Relaxed structures: H8CdCuO4Cl4

In H8CdCuO4Cl4, one O atom in 8 (2-fold site) was replaced by N or S. All runs used one cell of 36 atoms, in which the atoms and the lattice relaxed.

N substituting for O (2-fold site) in H8CdCuO4Cl4 (P-1), 1 in 8, spin-polarized, relaxed in PBEsol:
36
Lattice="2.1798 -6.7485 0.3305 7.9217 -0.0667 0.084 -2.7067 -0.2605 8.4712" pbc="T T T"
H 7.94 -2.523 0.547
O 2.106 -4.889 0.622
O 6.093 -5.028 0.696
H 1.28 -4.529 1.101
H 4.135 -2.742 1.096
H 7.224 -4.303 1.441
H 4.965 -4.171 1.546
Cl 2.468 -0.464 1.55
O 8.012 -3.675 1.654
Cl 6.383 -0.489 1.686
H 3.341 -3.998 1.912
N 4.228 -3.472 1.856
H 7.987 -3.369 2.591
H 4.447 -3.024 2.769
Cl 0.655 -1.842 4.228
Cl 2.866 -5.15 4.393
Cd 4.801 -6.882 4.548
Cd 0.85 -6.839 4.536
Cl 6.769 -5.156 4.528
Cl 4.573 -1.812 4.55
H 3.158 -3.959 6.184
H -0.616 -3.732 6.202
Cl 1.036 -6.608 7.142
O 3.203 -3.598 7.105
O -0.64 -3.422 7.139
H 4.029 -3.052 7.193
Cl 4.955 -6.694 7.263
H 0.165 -2.812 7.353
H 2.081 -2.402 7.587
H 6.099 -2.607 7.667
O 1.28 -2.096 8.105
H -0.553 -4.594 8.237
O 5.266 -2.241 8.15
H 3.345 -4.79 8.29
Cu 1.26 -0.315 8.446
Cu 5.21 -0.349 8.502

N substituting for O (2-fold site) in H8CdCuO4Cl4 (P-1), 1 in 8, spin-polarized, relaxed in r2SCAN:
36
Lattice="2.0948 -6.8457 0.1032 7.8105 -0.0026 0.0506 -2.706 -0.0052 8.6257" pbc="T T T"
O 2.134 -4.957 0.45
O 5.953 -5.094 0.487
H 7.756 -2.438 0.453
H 1.363 -4.61 0.97
H 4.077 -2.74 1.08
H 7.159 -4.344 1.349
H 4.862 -4.187 1.44
O 7.888 -3.709 1.588
Cl 2.431 -0.454 1.576
Cl 6.295 -0.4 1.71
N 4.27 -3.425 1.84
H 3.407 -3.84 2.187
H 7.835 -3.523 2.536
H 4.728 -2.956 2.624
Cl 2.675 -5.106 4.147
Cl 6.516 -5.093 4.301
Cd 2.544 -0.023 4.288
Cd 8.55 -6.841 4.444
Cl 0.648 -1.759 4.388
Cl 4.533 -1.725 4.635
H 2.713 -3.897 6.111
H -0.653 -3.383 6.172
H 3.767 -2.928 6.659
O 2.99 -3.441 6.924
Cl 0.922 -6.442 7.014
Cl 4.779 -6.459 7.135
O -0.711 -3.171 7.114
H 0.042 -2.563 7.342
H 5.839 -2.248 7.729
H 1.978 -2.046 7.672
H -0.56 -4.418 8.244
O 1.221 -1.792 8.233
H 3.238 -4.605 8.261
O 5.079 -1.887 8.259
Cu 1.204 -0.017 8.591
Cu -0.59 -6.849 8.706

N substituting for O (2-fold site) in H8CdCuO4Cl4 (P-1), 1 in 8, spin-polarized, relaxed in HSE06:
36
Lattice="2.0994 -6.9679 0.1508 7.9082 0.0284 0.1882 -2.5949 -0.0257 8.753" pbc="T T T"
O 5.97 -5.182 0.543
O 2.1 -5.06 0.458
H 7.84 -2.435 0.628
H 1.313 -4.713 0.946
H 4.109 -2.774 1.199
H 7.183 -4.436 1.388
H 4.889 -4.23 1.527
Cl 2.495 -0.384 1.638
O 7.899 -3.825 1.702
N 4.285 -3.487 1.936
Cl 6.439 -0.342 1.882
H 3.417 -3.92 2.244
H 7.816 -3.76 2.661
H 4.716 -3.04 2.748
Cl 2.778 -5.233 4.329
Cd 2.654 -0.008 4.414
Cd 0.808 -6.974 4.504
Cl 6.66 -5.234 4.532
Cl 0.74 -1.722 4.479
Cl 4.648 -1.71 4.723
H 2.88 -3.957 6.305
H -0.397 -3.278 6.381
H 3.948 -2.993 6.808
O 3.181 -3.498 7.103
Cl 0.993 -6.618 7.156
O -0.495 -3.173 7.333
Cl 4.931 -6.615 7.392
H 0.236 -2.577 7.636
H 2.168 -2.037 7.936
H 6.101 -2.264 8.078
H 3.393 -4.729 8.442
H -0.423 -4.532 8.399
O 1.422 -1.79 8.506
O 5.333 -1.897 8.581
Cu -2.57 -0.025 8.736
Cu 3.465 -6.977 8.947

S substituting for O (2-fold site) in H8CdCuO4Cl4 (P-1), 1 in 8, spin-polarized, relaxed in PBEsol:
36
Lattice="2.1044 -6.9961 0.268 7.8924 0.0036 0.0002 -2.7873 -0.2462 8.5378" pbc="T T T"
H 3.603 -2.372 0.314
O 2.033 -5.131 0.397
H 7.973 -2.487 0.466
O 6.145 -5.131 0.603
H 1.348 -4.708 0.994
H 5.364 -4.855 1.189
Cl 6.372 -0.392 1.605
Cl 2.422 -0.338 1.605
H 7.377 -4.14 1.723
O 8.17 -3.554 1.662
S 3.987 -3.602 1.929
H 0.405 -3.109 2.542
H 3.219 -4.335 2.801
H 4.515 -2.827 2.942
Cd 2.642 -0.13 4.222
Cl 6.683 -5.353 4.304
Cl 0.666 -1.866 4.294
Cd 0.786 -7.104 4.508
Cl 2.731 -5.37 4.599
Cl 4.652 -1.763 4.695
H 6.824 -4.064 5.995
H 2.999 -3.992 6.3
O -0.972 -3.655 6.897
H -0.181 -3.059 6.884
Cl 4.861 -6.933 7.136
Cl 0.947 -6.908 7.167
O 3.021 -3.604 7.213
H 3.825 -3.014 7.306
H 5.844 -2.604 7.536
H 1.84 -2.609 7.618
O 1.004 -2.149 7.984
H -0.786 -4.846 8.078
O 5.111 -2.218 8.123
H 3.255 -4.789 8.317
Cu 1.131 -0.252 8.418
Cu 5.061 -0.283 8.412
